Ba6Mg2In (Fmmm)

The starting structure is a calculated one from the Alexandria database (agm005764353).

r2SCAN: meta-GGA DFT (our DFT code), gave the structure
HSE06: hybrid DFT (our DFT code), at the r2SCAN geometry
PBEsol: plane-wave DFT (our DFT code), relaxed for itself
PET-MAD-S 1.6: machine-learned potential, relaxed for itself

Computing times, on virtual CPUs of a shared AMD EPYC server
Method | k-points | One run
r2SCAN (our DFT code) | 6×6×6 | 2 min on 1 CPU
r2SCAN (VASP) | 6×6×6 | not given
PBEsol (our DFT code) | 6×6×6 | 79 s on 1 CPU
r2SCAN+SOC (our DFT code) | 6×6×6 | 75 s on 4 CPUs
HSE06 (our DFT code) | 6×6×6 | 56 s on 12 CPUs
PET-MAD-S 1.6 | n/a | under 1 s on 1 CPU
One run is the wall time to compute the 9-atom cell from scratch, at fixed geometry with those k-points, plus any analysis of its bands, orbitals and charges, which differs between methods.

HSE06 tends to make a metal's bands too wide and its moments too large, so a GGA is often nearer to measurement. The density of states is a broadened average over interpolated bands, and can be 20% or more from the value at the Fermi level itself.

Property | Method and value
Formation energy (eV/atom) | r2SCAN gives −0.173, PBEsol gives −0.147, PET-MAD-S 1.6 gives −0.171
Volume per atom (Å³) | r2SCAN gives 49.51, PBEsol gives 45.44, PET-MAD-S 1.6 gives 48.58
Bulk modulus (GPa) | PBEsol gives 14, PET-MAD-S 1.6 gives 13
Density of states at E_F (states/eV per atom) | r2SCAN gives 0.92, HSE06 gives 0.79, PBEsol gives 1.03
Shear modulus (GPa) | PBEsol gives 9, PET-MAD-S 1.6 gives 9
Debye temperature from elasticity (K) | PBEsol gives 140, PET-MAD-S 1.6 gives 140
Highest phonon at Γ (cm⁻¹) | PBEsol gives 161, PET-MAD-S 1.6 gives 153

It has no band gap in r2SCAN. It has none in HSE06 either.

At 0 K, PBEsol finds no imaginary vibration at the zone centre.

Orthorhombic, Fmmm (No. 69), with a = 6.177 Å, b = 15.545 Å, c = 18.561 Å
Mg 8i (0, 0, 0.3267)
In 4a (0, 0, 0)
Ba 8h (0, 0.3716, 0), 16m (0, 0.1336, 0.1619)